Computed properties of Hf4CoGa3 (Pmm2)

Hf4CoGa3 was built from Zr4CoGa3 (Pmm2) by replacing Zr by Hf.

How was it computed?
Structure relaxed by r2SCAN in the program VASP. Relaxed separately: PBEsol (VASP) and the machine-learned potential PET-OMat-S.

Computing times, on virtual CPUs of a shared Intel Xeon server
Method | k-points | One run
r2SCAN (VASP) | 10×10×4 | not given
r2SCAN (GPAW) | 10×10×4 | 5.4 min on 8 CPUs
PBEsol (VASP) | 10×10×4 | not given
PET-OMat-S | n/a | under 1 s on 1 CPU
One run is the wall time to compute the 8-atom cell from scratch, at fixed geometry with those k-points, plus any analysis of its bands, orbitals and charges, which differs between methods.

The properties listed below are for a state with no moment on Co. The density of states is a broadened average over interpolated bands, and can be 20% or more from the value at the Fermi level itself.

Where are the atoms?
The crystal is orthorhombic (Pmm2). Its primitive cell in fractional coordinates:
a, b, c = 3.721, 3.795, 10.029 Å; α, β, γ = 90°, 90°, 90°
Co 0 0 0.7458
Ga 0 0.5 0.5835
Ga 0.5 0 0.2369
Ga 0.5 0.5 0.0787
Hf 0 0 0.9996
Hf 0 0.5 0.308
Hf 0.5 0 0.5169
Hf 0.5 0.5 0.7962

What does the calculation predict?
Method | Formation energy (eV/atom) | Volume per atom (Å³) | Bulk modulus (GPa) | Density of states at E_F (states/eV per atom)
r2SCAN | −0.493 | 17.71 | n/a | 0.58
PBEsol | −0.500 | 17.40 | n/a | 0.64
PET-OMat-S | −0.454 | 18.12 | 127 | n/a

It has no band gap in r2SCAN, and the states at the Fermi level are mainly Hf d and Co d.

What is known of its stability?
At 0 K, PET-OMat-S finds it unstable, with imaginary vibration in a supercell of 32 atoms (down to 52i cm⁻¹).